Crystal record: RhPdAgIn (F-43m)

The starting structure is a calculated one from the Alexandria database (agm001352007).

Structure relaxed by r2SCAN in the program VASP. Relaxed separately: PBEsol (VASP) and the machine-learned potential MACE-MPA-0.

Computing times, on virtual CPUs of a shared Intel Xeon server
Method | k-points | One run
r2SCAN (VASP) | 11×11×11 | not given
r2SCAN (GPAW) | 11×11×11 | 2.6 min on 6 CPUs
PBEsol (VASP) | 11×11×11 | not given
r2SCAN-L (VASP) | 11×11×11 | not given
MACE-MPA-0 | n/a | under 1 s on 1 CPU
One run is the wall time to compute the 4-atom cell from scratch, at fixed geometry with those k-points, plus any analysis of its bands, orbitals and charges, which differs between methods.

The Fermi velocity is from interpolated bands, which at times puts it 10 to 20% too low. The density of states is a broadened average over interpolated bands, and can be 20% or more from the value at the Fermi level itself.

data_RhPdAgIn
_symmetry_space_group_name_H-M 'F-43m'
_symmetry_Int_Tables_number 216
_cell_length_a 6.386
_cell_length_b 6.386
_cell_length_c 6.386
_cell_angle_alpha 90
_cell_angle_beta 90
_cell_angle_gamma 90
loop_
_atom_site_label
_atom_site_fract_x
_atom_site_fract_y
_atom_site_fract_z
Rh1 0 0 0
Pd1 0 0 0.5
Ag1 0.25 0.25 0.25
In1 0.25 0.25 0.75

Property | Method and value
Formation energy (eV/atom) | r2SCAN gives −0.298, PBEsol gives −0.261, MACE-MPA-0 gives −0.248
Volume per atom (Å³) | r2SCAN gives 16.28, PBEsol gives 15.88, MACE-MPA-0 gives 16.81
Bulk modulus (GPa) | PBEsol gives 167, MACE-MPA-0 gives 130
Density of states at E_F (states/eV per atom) | r2SCAN gives 0.20, PBEsol gives 0.22
Shear modulus (GPa) | PBEsol gives 55, MACE-MPA-0 gives 34
Debye temperature from elasticity (K) | PBEsol gives 294, MACE-MPA-0 gives 236
Highest phonon at Γ (cm⁻¹) | PBEsol gives 193, MACE-MPA-0 gives 159
Mean Fermi velocity (10⁵ m/s) | r2SCAN gives 8.9, PBEsol gives 8.4

It has no band gap in r2SCAN.

At 0 K, PBEsol finds no imaginary vibration at the zone centre.